Relaxed structures: AlAs

Films of AlAs with (11-20) faces were cut to different thicknesses. Each has the bulk's composition, and bare surfaces. The in-plane lattice was held at the bulk's, and all atoms relaxed.

The (11-20) surface of AlAs (P63mc), 6.0 Å film, relaxed in r2SCAN (VASP):
12
Lattice="6.5837 0 0 0 6.9366 0 0 0 17.0103" pbc="T T F"
As 4.146 1.295 6.305
As 0.854 5.641 6.305
Al 6.425 0.799 6.889
Al 3.133 6.137 6.889
Al 3.436 2.22 8.505
As 0.915 2.324 8.505
As 4.207 4.613 8.505
Al 0.144 4.717 8.505
Al 6.425 0.799 10.121
Al 3.133 6.137 10.121
As 4.146 1.295 10.706
As 0.854 5.641 10.706

The (11-20) surface of AlAs (P63mc), 10.0 Å film, relaxed in r2SCAN (VASP):
20
Lattice="6.5837 0 0 0 6.9366 0 0 0 21.0206" pbc="T T F"
As 4.116 1.27 6.316
As 0.824 5.667 6.316
Al 6.366 0.778 6.981
Al 3.074 6.159 6.981
Al 3.371 2.266 8.434
Al 0.079 4.67 8.434
As 0.886 2.332 8.49
As 4.177 4.604 8.49
Al 0.065 1.17 10.51
As 4.167 1.169 10.51
As 0.875 5.767 10.51
Al 3.357 5.767 10.51
As 0.886 2.332 12.53
As 4.177 4.604 12.53
Al 3.371 2.266 12.587
Al 0.079 4.67 12.587
Al 6.366 0.778 14.04
Al 3.074 6.159 14.04
As 4.116 1.27 14.705
As 0.824 5.667 14.705

The (11-20) surface of AlAs (P63mc), 14.0 Å film, relaxed in r2SCAN (VASP):
28
Lattice="6.5837 0 0 0 6.9366 0 0 0 25.0309" pbc="T T F"
As 4.1 1.269 6.316
As 0.808 5.668 6.316
Al 6.35 0.779 6.982
Al 3.059 6.158 6.982
Al 3.35 2.273 8.427
Al 0.058 4.664 8.427
As 0.865 2.328 8.501
As 4.157 4.609 8.501
Al 0.041 1.161 10.524
As 4.153 1.163 10.496
As 0.861 5.773 10.496
Al 3.333 5.776 10.524
As 0.871 2.321 12.515
Al 3.336 2.301 12.515
Al 0.044 4.635 12.515
As 4.162 4.615 12.515
Al 0.041 1.161 14.507
As 4.153 1.163 14.535
As 0.861 5.773 14.535
Al 3.333 5.776 14.507
As 0.865 2.328 16.53
As 4.157 4.609 16.53
Al 3.35 2.273 16.604
Al 0.058 4.664 16.604
Al 6.35 0.779 18.049
Al 3.059 6.158 18.049
As 4.1 1.269 18.715
As 0.808 5.668 18.715

The (11-20) surface of AlAs (P63mc), 14.0 Å film, relaxed in PBEsol (Quantum ESPRESSO):
28
Lattice="6.5886 0 0 0 6.9392 0 0 0 25.0309" pbc="T T F"
As 4.094 1.278 6.298
As 0.8 5.662 6.298
Al 6.334 0.757 7.021
Al 3.04 6.183 7.021
Al 3.358 2.263 8.425
Al 0.064 4.676 8.425
As 0.87 2.335 8.501
As 4.165 4.604 8.501
Al 0.049 1.165 10.522
As 4.162 1.16 10.494
As 0.868 5.779 10.494
Al 3.343 5.774 10.522
As 0.877 2.325 12.515
Al 3.345 2.298 12.515
Al 0.051 4.641 12.515
As 4.171 4.614 12.515
Al 0.049 1.165 14.509
As 4.162 1.16 14.537
As 0.868 5.779 14.537
Al 3.343 5.774 14.509
As 0.87 2.335 16.529
As 4.165 4.604 16.529
Al 3.358 2.263 16.606
Al 0.064 4.676 16.606
Al 6.334 0.757 18.009
Al 3.04 6.183 18.009
As 4.094 1.278 18.733
As 0.8 5.662 18.733

The (11-20) surface of AlAs (P63mc), 18.0 Å film, relaxed in r2SCAN (VASP):
36
Lattice="6.5837 0 0 0 6.9366 0 0 0 29.0412" pbc="T T F"
As 4.089 1.269 6.318
As 0.798 5.668 6.318
Al 6.34 0.779 6.985
Al 3.048 6.158 6.985
Al 3.34 2.273 8.428
Al 0.048 4.664 8.428
As 0.855 2.328 8.505
As 4.147 4.609 8.505
Al 0.032 1.162 10.53
As 4.143 1.164 10.496
As 0.851 5.773 10.496
Al 3.324 5.775 10.53
As 0.859 2.317 12.525
Al 3.324 2.307 12.51
Al 0.032 4.63 12.51
As 4.151 4.62 12.525
Al 0.028 1.154 14.521
As 4.148 1.157 14.521
As 0.856 5.78 14.521
Al 3.32 5.783 14.521
As 0.859 2.317 16.516
Al 3.324 2.307 16.531
Al 0.032 4.63 16.531
As 4.151 4.62 16.516
Al 0.032 1.162 18.512
As 4.143 1.164 18.545
As 0.851 5.773 18.545
Al 3.324 5.775 18.512
As 0.855 2.328 20.536
As 4.147 4.609 20.536
Al 3.34 2.273 20.613
Al 0.048 4.664 20.613
Al 6.34 0.779 22.056
Al 3.048 6.158 22.056
As 4.089 1.269 22.724
As 0.798 5.668 22.724

The (11-20) surface of AlAs (P63mc), 18.0 Å film, relaxed in PBEsol (Quantum ESPRESSO):
36
Lattice="6.5886 0 0 0 6.9392 0 0 0 29.0412" pbc="T T F"
As 4.084 1.277 6.3
As 0.79 5.662 6.3
Al 6.324 0.757 7.024
Al 3.029 6.183 7.024
Al 3.348 2.264 8.425
Al 0.053 4.675 8.425
As 0.86 2.335 8.505
As 4.154 4.605 8.505
Al 0.039 1.166 10.527
As 4.151 1.16 10.493
As 0.857 5.779 10.493
Al 3.333 5.773 10.527
As 0.863 2.32 12.527
Al 3.33 2.306 12.508
Al 0.036 4.634 12.508
As 4.157 4.62 12.527
Al 0.029 1.154 14.521
As 4.153 1.156 14.521
As 0.858 5.783 14.521
Al 3.324 5.785 14.521
As 0.863 2.32 16.514
Al 3.33 2.306 16.533
Al 0.036 4.634 16.533
As 4.157 4.62 16.514
Al 0.039 1.166 18.514
As 4.151 1.16 18.548
As 0.857 5.779 18.548
Al 3.333 5.773 18.514
As 0.86 2.335 20.536
As 4.154 4.605 20.536
Al 3.348 2.264 20.616
Al 0.053 4.675 20.616
Al 6.324 0.757 22.017
Al 3.029 6.183 22.017
As 4.084 1.277 22.742
As 0.79 5.662 22.742

The (11-20) surface of AlAs (P63mc), 18.0 Å film, relaxed in LDA (GPAW):
36
Lattice="6.5379 0 0 0 6.8849 0 0 0 29.0412" pbc="T T F"
As 4.053 1.269 6.367
As 0.784 5.615 6.367
Al 6.284 0.762 7.062
Al 3.015 6.123 7.062
Al 3.32 2.25 8.474
Al 0.051 4.635 8.474
As 0.854 2.315 8.551
As 4.123 4.57 8.551
As 4.118 1.153 10.525
As 0.849 5.732 10.525
Al 0.036 1.155 10.558
Al 3.305 5.73 10.558
As 0.855 2.301 12.542
Al 3.303 2.288 12.524
Al 0.034 4.597 12.524
As 4.124 4.584 12.542
Al 0.028 1.145 14.521
As 4.119 1.148 14.521
As 0.85 5.737 14.521
Al 3.297 5.74 14.521
As 0.855 2.301 16.499
Al 3.303 2.288 16.518
Al 0.034 4.597 16.518
As 4.124 4.584 16.499
Al 0.036 1.155 18.483
As 4.118 1.153 18.517
As 0.849 5.732 18.517
Al 3.305 5.73 18.483
As 0.854 2.315 20.49
As 4.123 4.57 20.49
Al 3.32 2.25 20.567
Al 0.051 4.635 20.567
Al 6.284 0.762 21.98
Al 3.015 6.123 21.98
As 4.053 1.269 22.674
As 0.784 5.615 22.674
